Relaxed structures: FeSiO3

Films of FeSiO3 with (001) faces were cut to different thicknesses. Each has the bulk's composition, and bare surfaces. Indices refer to the conventional cell of the ordered crystal (C2/c). The in-plane lattice was held at the bulk's, and all atoms relaxed.

FeSiO3 (C2/c), spin-polarized, relaxed in PBE:
{"group": "C2/c", "cell": {"a": 10.39, "b": 8.895, "c": 5.352, "beta": 111.92}, "sites": [["Fe", "4e", 0, 0.081, 0.25], ["Fe", "4e", 0, 0.2035, 0.75], ["O", "8f", 0.1152, 0.2489, 0.1256], ["O", "8f", 0.1394, 0.4762, 0.4645], ["O", "8f", 0.14, 0.0913, 0.6463], ["Si", "8f", 0.1885, 0.4113, 0.2275]]}

The (001) surface of FeSiO3 (C2/c), 5.0 Å film, spin-polarized, relaxed in PBE:
20
Lattice="6.8401 0.0014 0 -1.058 6.7578 0 0 0 17.6048" pbc="T T F"
O 1.453 0.191 7.123
O 5.915 2.087 7.137
O 1.198 4.129 7.136
Fe 1.229 2.166 7.512
Fe 5.605 0.203 7.749
Si 1.26 5.657 7.715
O 5.259 4.812 7.96
O 2.818 6.147 8.05
Si 5.096 3.126 8.091
O 3.572 2.589 8.265
O 0.686 5.475 9.34
Si 6.001 4.939 9.514
O 1.439 1.917 9.555
O 5.839 3.253 9.645
Fe 6.551 1.104 9.856
Si 2.998 2.406 9.889
Fe 3.028 5.898 10.093
O 3.862 1.114 10.481
O 3.059 3.934 10.469
O 5.183 5.978 10.468

The (001) surface of FeSiO3 (C2/c), 7.5 Å film, spin-polarized, relaxed in PBE:
30
Lattice="6.8401 0.0014 0 -1.058 6.7578 0 0 0 20.0888" pbc="T T F"
O 5.968 1.597 6.936
O 5.196 4.348 7.041
O 0.252 6.644 7.274
O 1.209 3.984 7.44
Fe 5.067 6.231 7.485
Si 5.166 2.861 7.557
Fe 0.956 2.106 7.724
Si 1.333 5.545 7.907
O 2.913 6.052 8.044
O 3.727 2.477 8.217
O 1.613 1.794 9.59
O 0.982 5.609 9.59
O 5.235 6.382 9.582
Si 3.152 2.339 9.757
Fe 6.447 1.856 10.044
Fe 3.168 6.017 10.044
Si -0.464 5.432 10.332
O 4.266 1.359 10.507
O 3.103 3.795 10.499
O 6.076 3.829 10.499
O -0.417 6.021 11.872
O 3.241 5.771 12.045
Si 2.986 4.132 12.182
Fe -0.354 3.227 12.365
Si 0.798 0.745 12.532
Fe 4.143 1.169 12.604
O 1.462 3.767 12.648
O 4.239 3.234 12.814
O 2.262 1.005 13.048
O 6.265 1.343 13.153

The (001) surface of FeSiO3 (C2/c), 9.9 Å film, spin-polarized, relaxed in PBE:
40
Lattice="6.8401 0.0014 0 -1.058 6.7578 0 0 0 22.5728" pbc="T T F"
O 5.895 1.4 7.264
O 5.192 4.17 7.315
O 0.236 6.528 7.273
O 1.16 3.826 7.39
Fe 4.959 6.047 7.596
Fe 1.039 1.947 7.695
Si 5.082 2.691 7.877
Si 1.278 5.39 7.875
O 2.862 5.903 7.948
O 3.508 2.362 8.259
O 1.463 1.657 9.647
O 1.014 5.413 9.572
O 5.31 6.165 9.65
Si 2.983 2.191 9.825
Fe 6.251 1.713 9.907
Fe 3.275 6.052 9.865
Si -0.39 5.219 10.389
O 4.132 1.231 10.512
O 2.985 3.626 10.619
O 6.105 3.645 10.633
O 3.468 5.724 11.94
O -0.252 5.742 11.953
O 6.5 1.38 12.061
Si 3.123 4.148 12.184
Si 0.809 0.418 12.748
Fe 4.38 0.897 12.666
Fe 6.299 3.316 12.708
O 2.328 0.952 12.925
O 4.263 3.203 12.923
O 1.72 3.954 13
O 0.284 0.247 14.314
O -0.128 3.464 14.625
Si 1.456 3.978 14.698
Si 4.492 6.677 14.696
Fe 2.752 0.662 14.878
Fe 4.614 3.321 14.977
O 1.574 5.541 15.183
O 4.736 1.211 15.309
O 2.497 2.839 15.3
O 4.382 5.198 15.258
